Relaxed structures: Ba6Se3TeS2

Biaxial strain was applied to Ba6Se3TeS2 in the (001) plane. Positive strain is tensile. Indices refer to the conventional cell of the ordered crystal (C2/m). On the tetragonal axes of the simpler crystal in which Te and S aren't told apart, (001) is of the type {111}. The atoms and the rest of the lattice relaxed, so that the only stress is the imposed one.

Ba6Se3TeS2 (C2/m), relaxed in r2SCAN:
{"group": "C2/m", "cell": {"a": 14.826, "b": 6.672, "c": 9.39, "beta": 108.4}, "sites": [["Ba", "2b", 0, 0.5, 0], ["Ba", "2d", 0, 0.5, 0.5], ["Ba", "4i", 0.1722, 0, 0.8473], ["Ba", "4i", 0.176, 0, 0.327], ["S", "4i", 0.1645, 0.5, 0.8358], ["Se", "2a", 0, 0, 0], ["Se", "4i", 0.1676, 0.5, 0.331], ["Te", "2c", 0, 0, 0.5]]}

Ba6Se3TeS2 (C2/m), relaxed in r2SCAN+D4:
{"group": "C2/m", "cell": {"a": 14.78, "b": 6.651, "c": 9.361, "beta": 108.41}, "sites": [["Ba", "2b", 0, 0.5, 0], ["Ba", "2d", 0, 0.5, 0.5], ["Ba", "4i", 0.1722, 0, 0.8473], ["Ba", "4i", 0.176, 0, 0.327], ["S", "4i", 0.1643, 0.5, 0.8357], ["Se", "2a", 0, 0, 0], ["Se", "4i", 0.1676, 0.5, 0.3311], ["Te", "2c", 0, 0, 0.5]]}

Ba6Se3TeS2 (C2/m), -1% biaxial strain in the (001) plane, relaxed in r2SCAN:
{"group": "C2/m", "cell": {"a": 14.678, "b": 6.605, "c": 9.45, "beta": 108.42}, "sites": [["Ba", "2b", 0, 0.5, 0], ["Ba", "2d", 0, 0.5, 0.5], ["Ba", "4i", 0.1721, 0, 0.8471], ["Ba", "4i", 0.1762, 0, 0.3269], ["S", "4i", 0.1644, 0.5, 0.836], ["Se", "2a", 0, 0, 0], ["Se", "4i", 0.1675, 0.5, 0.3311], ["Te", "2c", 0, 0, 0.5]]}

Ba6Se3TeS2 (C2/m), -1% biaxial strain in the (001) plane, relaxed in PBEsol:
{"group": "C2/m", "cell": {"a": 14.454, "b": 6.505, "c": 9.311, "beta": 108.46}, "sites": [["Ba", "2b", 0, 0.5, 0], ["Ba", "2d", 0, 0.5, 0.5], ["Ba", "4i", 0.1722, 0, 0.8472], ["Ba", "4i", 0.1763, 0, 0.3269], ["S", "4i", 0.1639, 0.5, 0.8356], ["Se", "2a", 0, 0, 0], ["Se", "4i", 0.1675, 0.5, 0.3314], ["Te", "2c", 0, 0, 0.5]]}

Ba6Se3TeS2 (C2/m), -2% biaxial strain in the (001) plane, relaxed in r2SCAN:
{"group": "C2/m", "cell": {"a": 14.53, "b": 6.539, "c": 9.515, "beta": 108.46}, "sites": [["Ba", "2b", 0, 0.5, 0], ["Ba", "2d", 0, 0.5, 0.5], ["Ba", "4i", 0.172, 0, 0.847], ["Ba", "4i", 0.1763, 0, 0.3269], ["S", "4i", 0.1643, 0.5, 0.8362], ["Se", "2a", 0, 0, 0], ["Se", "4i", 0.1674, 0.5, 0.3312], ["Te", "2c", 0, 0, 0.5]]}

Ba6Se3TeS2 (C2/m), -2% biaxial strain in the (001) plane, relaxed in PBEsol:
{"group": "C2/m", "cell": {"a": 14.308, "b": 6.439, "c": 9.378, "beta": 108.54}, "sites": [["Ba", "2b", 0, 0.5, 0], ["Ba", "2d", 0, 0.5, 0.5], ["Ba", "4i", 0.1721, 0, 0.8471], ["Ba", "4i", 0.1764, 0, 0.3269], ["S", "4i", 0.1638, 0.5, 0.8357], ["Se", "2a", 0, 0, 0], ["Se", "4i", 0.1674, 0.5, 0.3314], ["Te", "2c", 0, 0, 0.5]]}

Ba6Se3TeS2 (C2/m), -3% biaxial strain in the (001) plane, relaxed in r2SCAN:
{"group": "C2/m", "cell": {"a": 14.382, "b": 6.472, "c": 9.585, "beta": 108.55}, "sites": [["Ba", "2b", 0, 0.5, 0], ["Ba", "2d", 0, 0.5, 0.5], ["Ba", "4i", 0.1719, 0, 0.8469], ["Ba", "4i", 0.1765, 0, 0.3269], ["S", "4i", 0.1642, 0.5, 0.8363], ["Se", "2a", 0, 0, 0], ["Se", "4i", 0.1672, 0.5, 0.3312], ["Te", "2c", 0, 0, 0.5]]}

Ba6Se3TeS2 (C2/m), -3% biaxial strain in the (001) plane, relaxed in PBEsol:
{"group": "C2/m", "cell": {"a": 14.162, "b": 6.374, "c": 9.449, "beta": 108.64}, "sites": [["Ba", "2b", 0, 0.5, 0], ["Ba", "2d", 0, 0.5, 0.5], ["Ba", "4i", 0.172, 0, 0.847], ["Ba", "4i", 0.1766, 0, 0.3269], ["S", "4i", 0.1637, 0.5, 0.8358], ["Se", "2a", 0, 0, 0], ["Se", "4i", 0.1672, 0.5, 0.3315], ["Te", "2c", 0, 0, 0.5]]}

Ba6Se3TeS2 (C2/m), -3% biaxial strain in the (001) plane, relaxed in r2SCAN+D4:
{"group": "C2/m", "cell": {"a": 14.337, "b": 6.451, "c": 9.557, "beta": 108.59}, "sites": [["Ba", "2b", 0, 0.5, 0], ["Ba", "2d", 0, 0.5, 0.5], ["Ba", "4i", 0.172, 0, 0.8469], ["Ba", "4i", 0.1765, 0, 0.3269], ["S", "4i", 0.164, 0.5, 0.8361], ["Se", "2a", 0, 0, 0], ["Se", "4i", 0.1672, 0.5, 0.3312], ["Te", "2c", 0, 0, 0.5]]}

Ba6Se3TeS2 (C2/m), -3% biaxial strain in the (001) plane, other dimensions held, relaxed in r2SCAN:
{"group": "C2/m", "cell": {"a": 14.381, "b": 6.472, "c": 9.363, "beta": 107.88}, "sites": [["Ba", "2b", 0, 0.5, 0], ["Ba", "2d", 0, 0.5, 0.5], ["Ba", "4i", 0.1721, 0, 0.8469], ["Ba", "4i", 0.1764, 0, 0.3269], ["S", "4i", 0.1636, 0.5, 0.8359], ["Se", "2a", 0, 0, 0], ["Se", "4i", 0.1674, 0.5, 0.3314], ["Te", "2c", 0, 0, 0.5]]}

Ba6Se3TeS2 (C2/m), -3% biaxial strain in the (001) plane, other dimensions held, relaxed in PBEsol:
{"group": "C2/m", "cell": {"a": 14.162, "b": 6.374, "c": 9.22, "beta": 107.89}, "sites": [["Ba", "2b", 0, 0.5, 0], ["Ba", "2d", 0, 0.5, 0.5], ["Ba", "4i", 0.1722, 0, 0.8471], ["Ba", "4i", 0.1765, 0, 0.3269], ["S", "4i", 0.1631, 0.5, 0.8354], ["Se", "2a", 0, 0, 0], ["Se", "4i", 0.1674, 0.5, 0.3318], ["Te", "2c", 0, 0, 0.5]]}
